Relaxed structures: LaPtGeSi

In LaPtGeSi, one Ge atom in 8 was replaced by Al, As or Pb. All runs used one cell of 32 atoms, in which the atoms and the lattice relaxed.

LaPtGeSi (P21/m), relaxed in PBEsol:
{"group": "P2_1/m", "cell": {"a": 4.304, "b": 4.328, "c": 8.795, "beta": 104.15}, "sites": [["Ge", "2e", 0.4607, 0.75, 0.924], ["La", "2e", 0.1086, 0.75, 0.2168], ["Pt", "2e", 0.3161, 0.75, 0.632], ["Si", "2e", 0.2502, 0.25, 0.5008]]}

LaPtGeSi (P21/m), relaxed in r2SCAN+SOC:
{"group": "P2_1/m", "cell": {"a": 4.348, "b": 4.343, "c": 8.875, "beta": 104.15}, "sites": [["Ge", "2e", 0.4609, 0.25, 0.923], ["La", "2e", 0.1085, 0.25, 0.2168], ["Pt", "2e", 0.3154, 0.25, 0.6308], ["Si", "2e", 0.25, 0.75, 0.5003]]}

LaPtGeSi (P21/m), relaxed in HSE06:
{"group": "P2_1/m", "cell": {"a": 4.342, "b": 4.337, "c": 8.841, "beta": 104.19}, "sites": [["Ge", "2e", 0.4623, 0.25, 0.9234], ["La", "2e", 0.109, 0.25, 0.2182], ["Pt", "2e", 0.3155, 0.25, 0.6307], ["Si", "2e", 0.2499, 0.75, 0.5003]]}

LaPtGeSi (P21/m), relaxed in HISS:
{"group": "P2_1/m", "cell": {"a": 4.338, "b": 4.316, "c": 8.826, "beta": 104.2}, "sites": [["Ge", "2e", 0.4613, 0.25, 0.9234], ["La", "2e", 0.1093, 0.25, 0.2187], ["Pt", "2e", 0.3157, 0.25, 0.6308], ["Si", "2e", 0.2495, 0.75, 0.5]]}

Al substituting for Ge in LaPtGeSi (P21/m), 1 in 8, relaxed in r2SCAN:
32
Lattice="0 0 8.6658 8.725 -0.0011 -4.3329 2.1802 8.6378 -4.3329" pbc="T T T"
Pt 8.727 5.445 -5.416
Ge 8.8 7.968 -5.416
Si 8.727 4.316 -3.254
La 2.166 6.757 -3.29
La 6.558 6.757 -3.287
Ge 6.549 0.676 -3.248
Pt 6.542 3.196 -3.248
Si 4.358 4.323 -3.242
La 4.352 1.861 -1.083
La 8.714 1.905 -1.083
Si 2.185 4.333 -1.083
Si 6.532 4.33 -1.083
Pt 8.722 5.44 -1.083
Pt 4.36 5.466 -1.083
Al 4.362 7.917 -1.083
Ge 8.64 7.965 -1.083
Ge 2.182 0.656 1.127
Ge 6.549 0.676 1.081
Pt 2.18 3.191 1.077
Pt 6.542 3.196 1.082
Si 4.358 4.323 1.075
Si 8.727 4.316 1.087
La 2.166 6.757 1.124
La 6.558 6.757 1.121
La 4.374 1.905 3.25
La 8.733 1.864 3.25
Si 2.182 4.316 3.25
Si 6.549 4.315 3.25
Pt 4.364 5.438 3.25
Ge 4.365 7.977 3.25
Ge 2.182 0.656 5.372
Pt 2.18 3.191 5.422

Al substituting for Ge in LaPtGeSi (P21/m), 1 in 8, relaxed in PBEsol:
32
Lattice="0 0 8.6454 8.6183 -0.0018 -4.3227 2.1529 8.5476 -4.3227" pbc="T T T"
Pt 8.618 5.401 -5.403
Ge 8.691 7.895 -5.403
La 2.14 6.686 -3.279
La 6.477 6.685 -3.277
Ge 6.467 0.657 -3.24
Pt 6.462 3.148 -3.241
Si 4.305 4.283 -3.238
Si 8.619 4.278 -3.245
La 4.302 1.842 -1.081
La 8.608 1.887 -1.081
Si 2.154 4.28 -1.081
Si 6.458 4.276 -1.081
Pt 4.307 5.407 -1.081
Pt 8.617 5.398 -1.081
Al 4.311 7.844 -1.081
Ge 8.539 7.895 -1.081
Ge 2.152 0.642 1.118
Ge 6.467 0.657 1.079
Pt 2.153 3.144 1.075
Pt 6.462 3.148 1.08
Si 4.305 4.283 1.077
Si 8.619 4.278 1.084
La 2.14 6.686 1.118
La 6.477 6.685 1.115
La 8.622 1.846 3.242
La 4.32 1.885 3.242
Si 2.156 4.265 3.242
Si 6.465 4.264 3.242
Pt 4.309 5.399 3.242
Ge 4.313 7.904 3.242
Ge 2.152 0.642 5.366
Pt 2.153 3.144 5.409

Al substituting for Ge in LaPtGeSi (P21/m), 1 in 8, relaxed in HSE06:
32
Lattice="0 0 8.6408 8.7043 -0.0013 -4.3204 2.1748 8.6056 -4.3204" pbc="T T T"
Pt 8.706 5.426 -5.401
Ge 8.783 7.935 -5.401
La 2.163 6.716 -3.282
La 6.541 6.716 -3.277
Ge 6.529 0.674 -3.237
Pt 6.526 3.182 -3.239
Si 4.348 4.305 -3.234
Si 8.705 4.3 -3.244
La 4.341 1.871 -1.08
La 8.694 1.914 -1.08
Si 2.18 4.319 -1.08
Si 6.518 4.314 -1.08
Pt 4.35 5.439 -1.08
Pt 8.7 5.421 -1.08
Al 4.348 7.883 -1.08
Ge 8.625 7.933 -1.08
Ge 2.176 0.656 1.12
Ge 6.529 0.674 1.077
Pt 2.175 3.179 1.074
Pt 6.526 3.182 1.079
Si 4.348 4.305 1.074
Si 8.705 4.3 1.084
La 2.163 6.716 1.122
La 6.541 6.716 1.117
La 4.361 1.914 3.24
La 8.712 1.875 3.24
Si 2.178 4.301 3.24
Si 6.534 4.3 3.24
Pt 4.354 5.419 3.24
Ge 4.357 7.947 3.24
Ge 2.176 0.656 5.36
Pt 2.175 3.179 5.407

Al substituting for Ge in LaPtGeSi (P21/m), 1 in 8, relaxed in HISS:
32
Lattice="0 0 8.5962 8.7005 -0.0002 -4.2981 2.1749 8.594 -4.2981" pbc="T T T"
Pt 8.704 5.421 -5.373
Ge 8.778 7.925 -5.373
La 2.163 6.699 -3.265
La 6.538 6.7 -3.26
Ge 6.529 0.676 -3.221
Pt 6.524 3.177 -3.222
Si 4.346 4.297 -3.218
Si 8.701 4.293 -3.228
La 4.34 1.876 -1.075
La 8.691 1.919 -1.075
Si 2.18 4.316 -1.075
Si 6.515 4.312 -1.075
Pt 4.348 5.432 -1.075
Pt 8.697 5.415 -1.075
Al 4.345 7.871 -1.075
Ge 8.617 7.922 -1.075
Ge 2.178 0.657 1.11
Ge 6.529 0.676 1.072
Pt 2.174 3.176 1.069
Pt 6.524 3.177 1.073
Si 4.346 4.297 1.069
Si 8.701 4.293 1.079
La 2.163 6.699 1.116
La 6.538 6.7 1.111
La 4.36 1.918 3.224
La 8.71 1.881 3.224
Si 2.177 4.298 3.224
Si 6.533 4.297 3.224
Pt 4.353 5.412 3.224
Ge 4.354 7.936 3.224
Ge 2.178 0.657 5.337
Pt 2.174 3.176 5.378

As substituting for Ge in LaPtGeSi (P21/m), 1 in 8, relaxed in r2SCAN:
32
Lattice="0 0 8.7108 8.705 0.0054 -4.3554 2.1815 8.5989 -4.3554" pbc="T T T"
Pt 8.704 5.424 -5.444
Ge 8.683 7.939 -5.444
Ge 6.532 0.66 -3.267
Pt 6.53 3.178 -3.267
Si 4.357 4.298 -3.273
Si 8.701 4.307 -3.264
La 2.188 6.738 -3.257
La 6.522 6.742 -3.258
La 4.364 1.867 -1.089
La 8.725 1.852 -1.089
Si 2.172 4.297 -1.089
Si 6.546 4.298 -1.089
Pt 4.359 5.402 -1.089
Pt 8.711 5.426 -1.089
Ge 8.734 7.94 -1.089
As 4.353 7.983 -1.089
Ge 2.184 0.677 1.02
Ge 6.532 0.66 1.089
Pt 2.177 3.188 1.089
Pt 6.53 3.178 1.089
Si 4.357 4.298 1.096
Si 8.701 4.307 1.086
La 2.188 6.738 1.08
La 6.522 6.742 1.08
La 4.34 1.852 3.267
La 8.698 1.865 3.267
Si 2.181 4.3 3.267
Si 6.529 4.301 3.267
Pt 4.356 5.418 3.267
Ge 4.345 7.931 3.267
Pt 2.177 3.188 5.444
Ge 2.184 0.677 5.513

As substituting for Ge in LaPtGeSi (P21/m), 1 in 8, relaxed in PBEsol:
32
Lattice="0 0 8.6701 8.611 0.0054 -4.335 2.1581 8.5165 -4.335" pbc="T T T"
Pt 8.611 5.385 -5.419
Ge 8.585 7.87 -5.419
Ge 6.464 0.648 -3.251
Pt 6.46 3.136 -3.25
Si 4.31 4.262 -3.255
Si 8.608 4.27 -3.249
La 2.163 6.672 -3.241
La 6.452 6.676 -3.241
La 8.628 1.837 -1.084
La 4.317 1.853 -1.084
Si 2.151 4.252 -1.084
Si 6.472 4.255 -1.084
Pt 4.311 5.372 -1.084
Pt 8.617 5.386 -1.084
As 4.304 7.91 -1.084
Ge 8.639 7.872 -1.084
Ge 2.164 0.66 1.022
Ge 6.464 0.648 1.084
Pt 2.153 3.143 1.084
Pt 6.46 3.136 1.083
Si 4.31 4.262 1.087
Si 8.608 4.27 1.082
La 2.163 6.672 1.074
La 6.452 6.676 1.074
La 4.295 1.836 3.251
La 8.606 1.851 3.251
Si 2.156 4.253 3.251
Si 6.46 4.256 3.251
Pt 4.309 5.374 3.251
Ge 4.296 7.856 3.251
Pt 2.153 3.143 5.419
Ge 2.164 0.66 5.481

As substituting for Ge in LaPtGeSi (P21/m), 1 in 8, relaxed in HSE06:
32
Lattice="0 0 8.6931 8.6754 0.0072 -4.3465 2.176 8.5617 -4.3465" pbc="T T T"
Pt 8.677 5.403 -5.433
Ge 8.653 7.906 -5.433
Ge 6.51 0.658 -3.26
Pt 6.508 3.165 -3.259
Si 4.342 4.284 -3.264
Si 8.672 4.291 -3.258
La 2.181 6.695 -3.25
La 6.501 6.699 -3.25
La 4.349 1.874 -1.087
La 8.696 1.86 -1.087
Si 2.168 4.276 -1.087
Si 6.522 4.28 -1.087
Pt 4.345 5.389 -1.087
Pt 8.682 5.404 -1.087
Ge 8.71 7.908 -1.087
As 4.336 7.955 -1.087
Ge 2.183 0.671 1.021
Ge 6.51 0.658 1.087
Pt 2.17 3.172 1.086
Pt 6.508 3.165 1.086
Si 4.342 4.284 1.091
Si 8.672 4.291 1.084
La 2.181 6.695 1.077
La 6.501 6.699 1.076
La 4.327 1.859 3.26
La 8.671 1.872 3.26
Si 2.176 4.277 3.26
Si 6.509 4.282 3.26
Pt 4.343 5.396 3.26
Ge 4.326 7.895 3.26
Pt 2.17 3.172 5.434
Ge 2.183 0.671 5.499

As substituting for Ge in LaPtGeSi (P21/m), 1 in 8, relaxed in HISS:
32
Lattice="0 0 8.665 8.6608 0.007 -4.3325 2.1721 8.5383 -4.3325" pbc="T T T"
Pt 8.662 5.389 -5.416
Ge 8.636 7.887 -5.416
Si 4.334 4.272 -3.255
Ge 6.5 0.653 -3.25
Pt 6.497 3.155 -3.249
Si 8.657 4.279 -3.247
La 2.178 6.672 -3.24
La 6.49 6.676 -3.24
La 4.341 1.873 -1.083
La 8.682 1.858 -1.083
Si 2.164 4.263 -1.083
Si 6.512 4.267 -1.083
Pt 4.337 5.375 -1.083
Pt 8.668 5.391 -1.083
As 4.329 7.939 -1.083
Ge 8.694 7.889 -1.083
Ge 2.178 0.666 1.015
Ge 6.5 0.653 1.083
Pt 2.166 3.161 1.083
Pt 6.497 3.155 1.083
Si 4.334 4.272 1.088
Si 8.657 4.279 1.081
La 2.178 6.672 1.073
La 6.49 6.676 1.073
La 4.319 1.858 3.249
La 8.656 1.87 3.249
Si 2.173 4.265 3.249
Si 6.497 4.27 3.249
Pt 4.336 5.384 3.249
Ge 4.318 7.878 3.249
Pt 2.166 3.161 5.416
Ge 2.178 0.666 5.484

Pb substituting for Ge in LaPtGeSi (P21/m), 1 in 8, relaxed in r2SCAN:
32
Lattice="0 0 8.7332 8.7395 0.0026 -4.3666 2.1875 8.6998 -4.3666" pbc="T T T"
Pt 8.735 5.489 -5.458
Ge 8.752 8.03 -5.458
Ge 6.566 0.671 -3.274
Pt 6.565 3.214 -3.29
Si 4.379 4.336 -3.307
Si 8.73 4.359 -3.277
La 2.149 6.787 -3.312
La 6.588 6.789 -3.305
La 4.406 1.899 -1.092
La 8.719 1.934 -1.092
Si 2.15 4.344 -1.092
Si 6.59 4.324 -1.092
Pt 4.378 5.322 -1.092
Pt 8.735 5.483 -1.092
Pb 4.352 8.024 -1.092
Ge 8.712 8.028 -1.092
Ge 2.203 0.761 0.956
Ge 6.566 0.671 1.091
Pt 6.565 3.214 1.106
Pt 2.175 3.252 1.097
Si 4.379 4.336 1.124
Si 8.73 4.359 1.094
La 2.149 6.787 1.129
La 6.588 6.789 1.122
La 4.395 1.92 3.275
La 8.713 1.896 3.275
Si 2.188 4.358 3.275
Si 6.558 4.354 3.275
Pt 4.376 5.485 3.275
Ge 4.362 8.013 3.275
Pt 2.175 3.252 5.453
Ge 2.203 0.761 5.594

Pb substituting for Ge in LaPtGeSi (P21/m), 1 in 8, relaxed in PBEsol:
32
Lattice="0 0 8.7118 8.635 0.0019 -4.3559 2.1607 8.6072 -4.3559" pbc="T T T"
Pt 8.632 5.444 -5.445
Ge 8.652 7.954 -5.445
Ge 6.489 0.654 -3.267
Pt 6.486 3.166 -3.279
Si 4.327 4.296 -3.295
Si 8.625 4.322 -3.269
La 2.125 6.711 -3.305
La 6.505 6.713 -3.299
La 4.352 1.879 -1.089
La 8.615 1.919 -1.089
Si 2.127 4.289 -1.089
Si 6.508 4.269 -1.089
Pt 4.325 5.285 -1.089
Pt 8.629 5.439 -1.089
Pb 4.3 7.957 -1.089
Ge 8.598 7.952 -1.089
Ge 2.179 0.74 0.952
Ge 6.489 0.654 1.089
Pt 2.149 3.205 1.093
Pt 6.486 3.166 1.102
Si 4.327 4.296 1.117
Si 8.625 4.322 1.091
La 2.125 6.711 1.127
La 6.505 6.713 1.121
La 4.343 1.907 3.267
La 8.611 1.879 3.267
Si 2.158 4.303 3.267
Si 6.482 4.297 3.267
Pt 4.324 5.432 3.267
Ge 4.306 7.928 3.267
Pt 2.149 3.205 5.441
Ge 2.179 0.74 5.582

Pb substituting for Ge in LaPtGeSi (P21/m), 1 in 8, relaxed in r2SCAN+SOC:
32
Lattice="0 0 8.7339 8.7243 0.0021 -4.3669 2.1831 8.6884 -4.3669" pbc="T T T"
Pt 8.719 5.485 -5.459
Ge 8.736 8.019 -5.459
Ge 6.555 0.668 -3.275
Pt 6.554 3.205 -3.29
Si 4.372 4.332 -3.305
Si 8.715 4.355 -3.278
La 2.147 6.772 -3.31
La 6.573 6.776 -3.305
La 4.399 1.902 -1.092
La 8.705 1.933 -1.092
Si 2.148 4.336 -1.092
Si 6.577 4.317 -1.092
Pt 4.37 5.322 -1.092
Pt 8.719 5.479 -1.092
Pb 4.346 8.021 -1.092
Ge 8.695 8.016 -1.092
Ge 2.198 0.759 0.953
Ge 6.555 0.668 1.091
Pt 2.171 3.244 1.097
Pt 6.554 3.205 1.106
Si 4.372 4.332 1.121
Si 8.715 4.355 1.094
La 2.147 6.772 1.126
La 6.573 6.776 1.121
La 4.386 1.921 3.275
La 8.698 1.897 3.275
Si 2.182 4.35 3.275
Si 6.546 4.345 3.275
Pt 4.368 5.478 3.275
Ge 4.355 8.002 3.275
Pt 2.171 3.244 5.454
Ge 2.198 0.759 5.597

Pb substituting for Ge in LaPtGeSi (P21/m), 1 in 8, relaxed in HSE06:
32
Lattice="0 0 8.7169 8.7132 0.0012 -4.3585 2.1795 8.6591 -4.3585" pbc="T T T"
Pt 8.71 5.463 -5.448
Ge 8.722 7.992 -5.448
Ge 6.546 0.664 -3.268
Pt 6.544 3.196 -3.282
Si 4.365 4.318 -3.299
Si 8.703 4.339 -3.271
La 2.144 6.739 -3.304
La 6.565 6.739 -3.296
La 4.391 1.905 -1.09
La 8.692 1.94 -1.09
Si 2.146 4.322 -1.09
Si 6.568 4.302 -1.09
Pt 4.364 5.306 -1.09
Pt 8.709 5.457 -1.09
Pb 4.342 7.995 -1.09
Ge 8.685 7.991 -1.09
Ge 2.191 0.751 0.955
Ge 6.546 0.664 1.088
Pt 2.168 3.234 1.093
Pt 6.544 3.196 1.103
Si 4.365 4.318 1.12
Si 8.703 4.339 1.092
La 2.144 6.739 1.124
La 6.565 6.739 1.117
La 4.381 1.928 3.269
La 8.687 1.904 3.269
Si 2.181 4.333 3.269
Si 6.538 4.329 3.269
Pt 4.362 5.46 3.269
Ge 4.353 7.976 3.269
Pt 2.168 3.234 5.445
Ge 2.191 0.751 5.582

Pb substituting for Ge in LaPtGeSi (P21/m), 1 in 8, relaxed in HISS:
32
Lattice="0 0 8.6729 8.7062 0.0018 -4.3364 2.1783 8.6451 -4.3364" pbc="T T T"
Pt 8.703 5.455 -5.421
Ge 8.708 7.979 -5.421
Ge 6.546 0.664 -3.251
Pt 6.538 3.191 -3.265
Si 4.361 4.309 -3.284
Si 8.696 4.329 -3.254
La 2.142 6.721 -3.284
La 6.56 6.722 -3.278
La 4.388 1.911 -1.084
La 8.686 1.942 -1.084
Si 2.144 4.318 -1.084
Si 6.564 4.3 -1.084
Pt 4.361 5.299 -1.084
Pt 8.703 5.45 -1.084
Pb 4.337 7.982 -1.084
Ge 8.676 7.978 -1.084
Ge 2.193 0.749 0.95
Ge 6.546 0.664 1.083
Pt 2.166 3.226 1.088
Pt 6.538 3.191 1.097
Si 4.361 4.309 1.116
Si 8.696 4.329 1.086
La 2.142 6.721 1.116
La 6.56 6.722 1.11
La 4.378 1.929 3.252
La 8.681 1.909 3.252
Si 2.181 4.329 3.252
Si 6.531 4.326 3.252
Pt 4.359 5.456 3.252
Ge 4.346 7.967 3.252
Pt 2.166 3.226 5.417
Ge 2.193 0.749 5.554
